Relaxed structures: Hf5CN4

Biaxial strain was applied to Hf5CN4 in the (0001) plane. Positive strain is tensile. Indices refer to the conventional cell of the ordered crystal (R-3m). On the cubic axes of the simpler crystal in which C and N aren't told apart, (0001) is of the type {111}. The atoms and the rest of the lattice relaxed, so that the only stress is the imposed one.

Hf5CN4 (R-3m), relaxed in LDA (Quantum ESPRESSO):
{"group": "R-3m", "cell": {"a": 3.179, "c": 38.785}, "sites": [["C", "3b", 0, 0, 0.5], ["Hf", "3a", 0, 0, 0], ["Hf", "6c", 0, 0, 0.1999], ["Hf", "6c", 0, 0, 0.3993], ["N", "6c", 0, 0, 0.0987], ["N", "6c", 0, 0, 0.3001]]}

Hf5CN4 (R-3m), -1.5% biaxial strain in the (0001) plane, relaxed in LDA (Quantum ESPRESSO):
{"group": "R-3m", "cell": {"a": 3.131, "c": 39.276}, "sites": [["C", "3b", 0, 0, 0.5], ["Hf", "3a", 0, 0, 0], ["Hf", "6c", 0, 0, 0.1999], ["Hf", "6c", 0, 0, 0.3994], ["N", "6c", 0, 0, 0.0989], ["N", "6c", 0, 0, 0.3001]]}

Hf5CN4 (R-3m), -0.75% biaxial strain in the (0001) plane, relaxed in LDA (Quantum ESPRESSO):
{"group": "R-3m", "cell": {"a": 3.155, "c": 39.027}, "sites": [["C", "3b", 0, 0, 0.5], ["Hf", "3a", 0, 0, 0], ["Hf", "6c", 0, 0, 0.1999], ["Hf", "6c", 0, 0, 0.3993], ["N", "6c", 0, 0, 0.0988], ["N", "6c", 0, 0, 0.3001]]}

Hf5CN4 (R-3m), +0.75% biaxial strain in the (0001) plane, relaxed in LDA (Quantum ESPRESSO):
{"group": "R-3m", "cell": {"a": 3.203, "c": 38.557}, "sites": [["C", "3b", 0, 0, 0.5], ["Hf", "3a", 0, 0, 0], ["Hf", "6c", 0, 0, 0.2], ["Hf", "6c", 0, 0, 0.3992], ["N", "6c", 0, 0, 0.0986], ["N", "6c", 0, 0, 0.3001]]}

Hf5CN4 (R-3m), +1.5% biaxial strain in the (0001) plane, relaxed in LDA (Quantum ESPRESSO):
{"group": "R-3m", "cell": {"a": 3.226, "c": 38.341}, "sites": [["C", "3b", 0, 0, 0.5], ["Hf", "3a", 0, 0, 0], ["Hf", "6c", 0, 0, 0.2], ["Hf", "6c", 0, 0, 0.3992], ["N", "6c", 0, 0, 0.0986], ["N", "6c", 0, 0, 0.3001]]}

Hf5CN4 (R-3m), +1.5% biaxial strain in the (0001) plane, other dimensions held, relaxed in LDA (Quantum ESPRESSO):
{"group": "R-3m", "cell": {"a": 3.226, "c": 38.785}, "sites": [["C", "3b", 0, 0, 0.5], ["Hf", "3a", 0, 0, 0], ["Hf", "6c", 0, 0, 0.1999], ["Hf", "6c", 0, 0, 0.3992], ["N", "6c", 0, 0, 0.0986], ["N", "6c", 0, 0, 0.3001]]}
